Relaxed structures: PbSnSeTe

In PbSnSeTe, one Te atom in 7 was replaced by Br, I or Bi. All runs used one cell of 28 atoms, in which the atoms and the lattice relaxed.

PbSnSeTe (R3m), relaxed in PBEsol (VASP):
{"group": "R3m", "cell": {"a": 4.374, "c": 21.692}, "sites": [["Pb", "3a", 0, 0, 0.9979], ["Se", "3a", 0, 0, 0.2433], ["Sn", "3a", 0, 0, 0.5085], ["Te", "3a", 0, 0, 0.7502]]}

Br substituting for Te in PbSnSeTe (R3m), 1 in 7, relaxed in PBEsol (VASP):
{"group": "R3", "cell": {"a": 11.595, "c": 21.675}, "sites": [["Br", "3a", 0, 0, 0.7506], ["Pb", "3a", 0, 0, 0.9944], ["Pb", "9b", 0.0486, 0.2424, 0.6598], ["Pb", "9b", 0.1446, 0.7149, 0.9947], ["Se", "3a", 0, 0, 0.2471], ["Se", "9b", 0.044, 0.2406, 0.9157], ["Se", "9b", 0.1368, 0.7092, 0.246], ["Sn", "3a", 0, 0, 0.5041], ["Sn", "9b", 0.0465, 0.2362, 0.1718], ["Sn", "9b", 0.1372, 0.7168, 0.5076], ["Te", "9b", 0.049, 0.2393, 0.4199], ["Te", "9b", 0.1435, 0.7163, 0.7523]]}

I substituting for Te in PbSnSeTe (R3m), 1 in 7, relaxed in PBEsol (VASP):
{"group": "R3", "cell": {"a": 11.639, "c": 21.703}, "sites": [["I", "3a", 0, 0, 0.752], ["Pb", "3a", 0, 0, 0.9936], ["Pb", "9b", 0.0512, 0.25, 0.6584], ["Pb", "9b", 0.1441, 0.7133, 0.9943], ["Se", "3a", 0, 0, 0.2474], ["Se", "9b", 0.0479, 0.2388, 0.9143], ["Se", "9b", 0.142, 0.7127, 0.2479], ["Sn", "3a", 0, 0, 0.5046], ["Sn", "9b", 0.0445, 0.2353, 0.1714], ["Sn", "9b", 0.132, 0.7186, 0.5086], ["Te", "9b", 0.0475, 0.2382, 0.42], ["Te", "9b", 0.1426, 0.7143, 0.7528]]}

Bi substituting for Te in PbSnSeTe (R3m), 1 in 7, relaxed in PBEsol (VASP):
{"group": "R3", "cell": {"a": 11.58, "c": 21.517}, "sites": [["Bi", "3a", 0, 0, 0.2473], ["Pb", "3a", 0, 0, 0.0052], ["Pb", "9b", 0.0479, 0.8096, 0.6724], ["Pb", "9b", 0.1462, 0.4331, 0.006], ["Se", "3a", 0, 0, 0.7521], ["Se", "9b", 0.0513, 0.8118, 0.4189], ["Se", "9b", 0.1465, 0.4288, 0.752], ["Sn", "3a", 0, 0, 0.4955], ["Sn", "9b", 0.045, 0.8126, 0.1623], ["Sn", "9b", 0.1429, 0.4279, 0.4948], ["Te", "9b", 0.0461, 0.8088, 0.9132], ["Te", "9b", 0.1421, 0.4292, 0.247]]}
